Computed properties of CrTiMoN3 (P3m1)

CrTiMoN3 was built from CrTiNbN3 (P3m1; itself made from TiN by substitution) by replacing Nb by Mo.

PBE: plane-wave DFT (Quantum ESPRESSO), gave the structure
PET-OMat-S: machine-learned potential, relaxed for itself
PBEsol: plane-wave DFT (VASP), relaxed for itself

Computing times, on virtual CPUs of a shared server
Method | k-points | One run
PBE (Quantum ESPRESSO) | 12×12×2 | 7.5 min on 8 CPUs
PBEsol (VASP) | 12×12×2 | not given
PET-OMat-S | n/a | under 1 s on 1 CPU
One run is the wall time to compute the 12-atom cell from scratch, at fixed geometry with those k-points, plus any analysis of its bands, orbitals and charges, which differs between methods.

A machine-learned potential finds that this structure, once disturbed, distorts and gains at least 52 meV per atom. The properties listed below are for a state without spin. A further run found that under PBE a magnetic state lies lower, so the missing moment comes from the set-up and isn't that functional's prediction. The density of states is a broadened average over interpolated bands, and can be 20% or more from the value at the Fermi level itself.

data_CrTiMoN3
_symmetry_space_group_name_H-M 'P3m1'
_symmetry_Int_Tables_number 156
_cell_length_a 2.942
_cell_length_b 2.942
_cell_length_c 14.948
_cell_angle_alpha 90
_cell_angle_beta 90
_cell_angle_gamma 120
loop_
_atom_site_label
_atom_site_fract_x
_atom_site_fract_y
_atom_site_fract_z
N1 0.6667 0.3333 0.0837
N2 0 0 0.2644
N3 0.3333 0.6667 0.4207
N4 0.6667 0.3333 0.5835
N5 0 0 0.7392
N6 0.3333 0.6667 0.9005
Ti1 0 0 0.5022
Ti2 0.6667 0.3333 0.8177
Cr1 0.6667 0.3333 0.3543
Cr2 0.3333 0.6667 0.6671
Mo1 0 0 0.9891
Mo2 0.3333 0.6667 0.1776

Formation energy (eV/atom): PBE gives −0.706, PET-OMat-S gives −0.800, PBEsol gives −0.895
Volume per atom (Å³): PBE gives 9.33, PET-OMat-S gives 9.49, PBEsol gives 9.08
Bulk modulus (GPa): PET-OMat-S gives 253
Density of states within 0.4 eV of E_F (states/eV per atom): PBE gives 0.81, PBEsol gives 0.79

It has no band gap in PBE, and the states at the Fermi level are mainly Cr d and Mo d.

At 0 K, PET-OMat-S finds it unstable, with imaginary vibration in a supercell of 48 atoms (down to 292i cm⁻¹).